Zr3Mn3Co3SiGe2 (Imm2)

Zr3Mn3Co3SiGe2 was derived from TiMnCoGe (F-43m) by replacing Ti by Zr, then replacing 33.3% of the Ge by Si in an ordered pattern.

The geometry is from r2SCAN (our DFT code, 500 eV cutoff) under symmetry constraints. Single-point runs followed with the hybrid HSE06 (VASP). Values from PBEsol (our DFT code) follow a separate relaxation.

Computing times, on virtual CPUs of a shared Intel Xeon server
Method | k-points | One run
r2SCAN (our DFT code) | 6×6×6 | 2.5 min on 2 CPUs
PBEsol (our DFT code) | 6×6×6 | 2.6 min on 1 CPU
r2SCAN-L (VASP) | 6×6×6 | not given
r2SCAN+rVV10 (our DFT code) | 6×6×6 | 12 min on 2 CPUs
HSE06 (VASP) | 3×3×3 | not given
HISS (our DFT code) | 4×4×4 | 3.7 min on 2 CPUs
One run is the wall time to compute the 12-atom cell from scratch, at fixed geometry with those k-points, plus any analysis of its bands, orbitals and charges, which differs between methods. Semilocal runs correct the energies, forces and stresses of HISS (our DFT code) for a coarse k-mesh, and a single run's time leaves them out.

The properties listed below are for a state with no moment on Co or Mn. The formation energy's elemental references include antiferromagnetic fcc Mn.

The crystal is orthorhombic (Imm2). Its primitive cell in extended XYZ format, in Å:
12
Lattice="-2.1124 -2.1124 -2.9874 -4.2266 4.2266 0 -0.0014 4.2251 -5.974" pbc="T T T"
Zr -0.006 4.222 -5.969
Zr -2.112 2.111 -2.987
Zr -4.224 4.231 -5.979
Mn -4.225 2.142 -1.515
Mn -2.088 -0.025 -4.481
Mn -2.142 4.224 -4.46
Co -4.228 6.31 -4.46
Co -2.084 0.001 -1.515
Co -4.253 2.141 -4.481
Si -4.223 4.223 -2.987
Ge -2.119 2.111 -5.969
Ge -4.224 0.006 -2.993

At 0 K, r2SCAN finds no imaginary vibration at the zone centre.

Method | Band gap (eV) | Formation energy (eV/atom) | Volume per atom (Å³) | Bulk modulus (GPa)
r2SCAN | 0.39 | −0.224 | 13.33 | n/a
HSE06 | 1.29 | n/a | n/a | n/a
PBEsol | 0.11 | −0.390 | 13.10 | 203

In r2SCAN the gap is indirect; the valence edge is mainly Mn d and Co d; the conduction edge is mainly Co d. The machine-learned potential MACE-MPA-0 disagrees on the bulk modulus, giving 151 GPa. The hybrid HISS in our DFT code disagrees on the band gap, giving 1.62 eV.